Relaxed structures: MnCoGa2

In MnCoGa2, one Co atom in 8 was replaced by Ni or Ir. All runs used one cell of 32 atoms, in which the atoms and the lattice relaxed.

MnCoGa2 (P4/mmm), spin-polarized, relaxed in r2SCAN (doubtful):
{"group": "P4/mmm", "cell": {"a": 2.806, "c": 6.499}, "sites": [["Co", "1b", 0, 0, 0.5], ["Ga", "2h", 0.5, 0.5, 0.2745], ["Mn", "1a", 0, 0, 0]]}

Ni substituting for Co in MnCoGa2 (P4/mmm), 1 in 8, spin-polarized, relaxed in r2SCAN (doubtful):
{"group": "I4/mmm", "cell": {"a": 7.909, "c": 13.117}, "sites": [["Co", "2b", 0, 0, 0.5], ["Co", "4c", 0, 0.5, 0], ["Co", "8h", 0.2472, 0.2472, 0], ["Ga", "16n", 0, 0.2505, 0.3878], ["Ga", "16n", 0, 0.2513, 0.1143], ["Mn", "4d", 0, 0.5, 0.25], ["Mn", "4e", 0, 0, 0.252], ["Mn", "8f", 0.25, 0.25, 0.25], ["Ni", "2a", 0, 0, 0]]}

Ni substituting for Co in MnCoGa2 (P4/mmm), 1 in 8, spin-polarized, relaxed in PBEsol:
{"group": "I4/mmm", "cell": {"a": 7.772, "c": 12.848}, "sites": [["Co", "2b", 0, 0, 0.5], ["Co", "4c", 0, 0.5, 0], ["Co", "8h", 0.2479, 0.2479, 0], ["Ga", "16n", 0, 0.2505, 0.3833], ["Ga", "16n", 0, 0.2508, 0.1189], ["Mn", "4d", 0, 0.5, 0.25], ["Mn", "4e", 0, 0, 0.2524], ["Mn", "8f", 0.25, 0.25, 0.25], ["Ni", "2a", 0, 0, 0]]}

Ir substituting for Co in MnCoGa2 (P4/mmm), 1 in 8, spin-polarized, relaxed in r2SCAN (doubtful):
{"group": "I4/mmm", "cell": {"a": 7.969, "c": 13.083}, "sites": [["Co", "2b", 0, 0, 0.5], ["Co", "4c", 0, 0.5, 0], ["Co", "8h", 0.2496, 0.2496, 0.5], ["Ga", "16n", 0, 0.2488, 0.3875], ["Ga", "16n", 0, 0.2575, 0.1154], ["Ir", "2a", 0, 0, 0], ["Mn", "4d", 0, 0.5, 0.25], ["Mn", "4e", 0, 0, 0.2481], ["Mn", "8f", 0.25, 0.25, 0.25]]}

Ir substituting for Co in MnCoGa2 (P4/mmm), 1 in 8, spin-polarized, relaxed in PBEsol:
{"group": "I4/mmm", "cell": {"a": 7.824, "c": 12.834}, "sites": [["Co", "2b", 0, 0, 0.5], ["Co", "4c", 0, 0.5, 0], ["Co", "8h", 0.2484, 0.2484, 0.5], ["Ga", "16n", 0, 0.2485, 0.3825], ["Ga", "16n", 0, 0.2571, 0.1201], ["Ir", "2a", 0, 0, 0], ["Mn", "4d", 0, 0.5, 0.25], ["Mn", "4e", 0, 0, 0.2478], ["Mn", "8f", 0.25, 0.25, 0.25]]}
